Relaxed structures: WPt2

Films of WPt2 with (001) faces were cut to different thicknesses. Each has the bulk's composition, and bare surfaces. Indices refer to the conventional cell of the ordered crystal (Cmcm). On the hexagonal axes of the simpler crystal in which W and Pt aren't told apart, (001) is of the type {0001}. The in-plane lattice was held at the bulk's, and all atoms relaxed.

WPt2 (Cmcm), relaxed in r2SCAN:
{"group": "Cmcm", "cell": {"a": 8.317, "b": 4.834, "c": 4.539}, "sites": [["Pt", "8g", 0.1643, 0.3224, 0.75], ["W", "4c", 0, 0.1804, 0.25]]}

WPt2 (Cmcm), relaxed in PBEsol:
{"group": "Cmcm", "cell": {"a": 8.282, "b": 4.813, "c": 4.518}, "sites": [["Pt", "8g", 0.1644, 0.3225, 0.75], ["W", "4c", 0, 0.1804, 0.25]]}

WPt2 (Cmcm), relaxed in r2SCAN+SOC:
{"group": "Cmcm", "cell": {"a": 8.309, "b": 4.834, "c": 4.536}, "sites": [["Pt", "8g", 0.1644, 0.3228, 0.75], ["W", "4c", 0, 0.1796, 0.25]]}

The (001) surface of WPt2 (Cmcm), 4.5 Å film, relaxed in r2SCAN:
6
Lattice="4.8103 0.0003 0 -2.3812 4.1796 0 0 0 15.2591" pbc="T T F"
Pt 1.977 0.678 6.483
Pt -0.39 2.054 6.483
W 2.045 3.518 6.651
W 0.384 0.661 8.608
Pt 2.819 2.126 8.776
Pt 0.452 3.502 8.776

The (001) surface of WPt2 (Cmcm), 4.5 Å film, relaxed in PBEsol:
6
Lattice="4.7897 0 0 -2.3714 4.1615 0 0 0 15.2591" pbc="T T F"
Pt 1.976 0.68 6.497
Pt -0.387 2.054 6.497
W 2.035 3.501 6.644
W 0.384 0.661 8.615
Pt 2.805 2.108 8.762
Pt 0.443 3.481 8.762

The (001) surface of WPt2 (Cmcm), 4.5 Å film, relaxed in r2SCAN+SOC:
6
Lattice="4.8066 0.0023 0 -2.3777 4.1773 0 0 0 15.2591" pbc="T T F"
Pt 1.982 0.681 6.484
Pt -0.39 2.059 6.484
W 2.043 3.515 6.649
W 0.386 0.664 8.611
Pt 2.818 2.12 8.775
Pt 0.447 3.498 8.775

The (001) surface of WPt2 (Cmcm), 6.8 Å film, relaxed in r2SCAN:
9
Lattice="4.8103 0.0003 0 -2.3812 4.1796 0 0 0 17.5183" pbc="T T F"
Pt 1.954 0.643 6.498
Pt -0.409 2.016 6.498
W 2.032 3.497 6.633
W 0.432 0.744 8.759
Pt 2.808 2.118 8.759
Pt 0.45 3.489 8.759
W 2.032 3.497 10.886
Pt 1.954 0.643 11.021
Pt -0.409 2.016 11.021

The (001) surface of WPt2 (Cmcm), 6.8 Å film, relaxed in PBEsol:
9
Lattice="4.7897 0 0 -2.3714 4.1615 0 0 0 17.5183" pbc="T T F"
Pt 1.95 0.644 6.516
Pt -0.405 2.013 6.516
W 2.02 3.475 6.631
W 0.428 0.736 8.759
Pt 2.796 2.106 8.759
Pt 0.446 3.472 8.759
W 2.02 3.475 10.888
Pt 1.95 0.644 11.002
Pt -0.405 2.013 11.002

The (001) surface of WPt2 (Cmcm), 6.8 Å film, relaxed in r2SCAN+SOC:
9
Lattice="4.8066 0.0023 0 -2.3777 4.1773 0 0 0 17.5183" pbc="T T F"
Pt 1.956 0.645 6.499
Pt -0.408 2.019 6.499
W 2.031 3.495 6.63
W 0.431 0.741 8.759
Pt 2.808 2.115 8.759
Pt 0.447 3.487 8.759
W 2.031 3.495 10.888
Pt 1.956 0.645 11.019
Pt -0.408 2.019 11.019

The (001) surface of WPt2 (Cmcm), 9.0 Å film, relaxed in r2SCAN:
12
Lattice="4.8103 0.0003 0 -2.3812 4.1796 0 0 0 19.7774" pbc="T T F"
Pt 2.041 0.773 6.456
Pt -0.339 2.155 6.456
W 2.108 3.627 6.616
W 0.477 0.821 8.667
Pt 2.854 2.207 8.762
Pt 0.505 3.572 8.762
Pt 1.924 0.608 11.016
Pt -0.425 1.973 11.016
W 1.952 3.359 11.111
W 0.321 0.553 13.162
Pt 2.768 2.024 13.322
Pt 0.388 3.407 13.322

The (001) surface of WPt2 (Cmcm), 9.0 Å film, relaxed in PBEsol:
12
Lattice="4.7897 0 0 -2.3714 4.1615 0 0 0 19.7774" pbc="T T F"
Pt 2.011 0.731 6.489
Pt -0.36 2.109 6.489
W 2.067 3.557 6.626
W 0.454 0.782 8.699
Pt 2.826 2.161 8.77
Pt 0.478 3.525 8.77
Pt 1.94 0.637 11.008
Pt -0.407 2.001 11.008
W 1.964 3.38 11.079
W 0.351 0.605 13.152
Pt 2.779 2.053 13.289
Pt 0.408 3.431 13.289

The (001) surface of WPt2 (Cmcm), 9.0 Å film, relaxed in r2SCAN+SOC:
12
Lattice="4.8066 0.0023 0 -2.3777 4.1773 0 0 0 19.7774" pbc="T T F"
Pt 2.029 0.754 6.465
Pt -0.35 2.136 6.465
W 2.092 3.6 6.617
W 0.466 0.801 8.679
Pt 2.845 2.187 8.764
Pt 0.492 3.554 8.764
Pt 1.937 0.625 11.014
Pt -0.416 1.993 11.014
W 1.963 3.378 11.099
W 0.337 0.58 13.16
Pt 2.779 2.044 13.313
Pt 0.4 3.426 13.313

The (001) surface of WPt2 (Cmcm), 11.3 Å film, relaxed in r2SCAN:
15
Lattice="4.8103 0.0003 0 -2.3812 4.1796 0 0 0 22.0365" pbc="T T F"
Pt 1.976 0.668 6.46
Pt -0.398 2.048 6.46
W 2.047 3.523 6.621
W 0.435 0.748 8.679
Pt 2.814 2.125 8.757
Pt 0.453 3.497 8.757
Pt 1.919 0.616 11.018
Pt -0.415 1.973 11.018
W 1.975 3.398 11.018
Pt 2.814 2.125 13.28
Pt 0.453 3.497 13.28
W 0.435 0.748 13.357
W 2.047 3.523 15.415
Pt 1.976 0.668 15.576
Pt -0.398 2.048 15.576

The (001) surface of WPt2 (Cmcm), 11.3 Å film, relaxed in PBEsol:
15
Lattice="4.7897 0 0 -2.3714 4.1615 0 0 0 22.0365" pbc="T T F"
Pt 1.969 0.666 6.494
Pt -0.396 2.04 6.494
W 2.031 3.495 6.633
W 0.431 0.741 8.702
Pt 2.802 2.11 8.768
Pt 0.446 3.479 8.768
Pt 1.921 0.627 11.018
Pt -0.406 1.979 11.018
W 1.972 3.394 11.018
W 0.431 0.741 13.335
Pt 2.802 2.11 13.269
Pt 0.446 3.479 13.269
W 2.031 3.495 15.404
Pt 1.969 0.666 15.543
Pt -0.396 2.04 15.543

The (001) surface of WPt2 (Cmcm), 11.3 Å film, relaxed in r2SCAN+SOC:
15
Lattice="4.8066 0.0023 0 -2.3777 4.1773 0 0 0 22.0365" pbc="T T F"
Pt 1.975 0.667 6.468
Pt -0.398 2.047 6.468
W 2.043 3.516 6.622
W 0.432 0.744 8.686
Pt 2.813 2.121 8.759
Pt 0.45 3.494 8.759
Pt 1.928 0.628 11.018
Pt -0.409 1.986 11.018
W 1.981 3.409 11.018
Pt 2.813 2.121 13.278
Pt 0.45 3.494 13.278
W 0.432 0.744 13.35
W 2.043 3.516 15.414
Pt 1.975 0.667 15.568
Pt -0.398 2.047 15.568
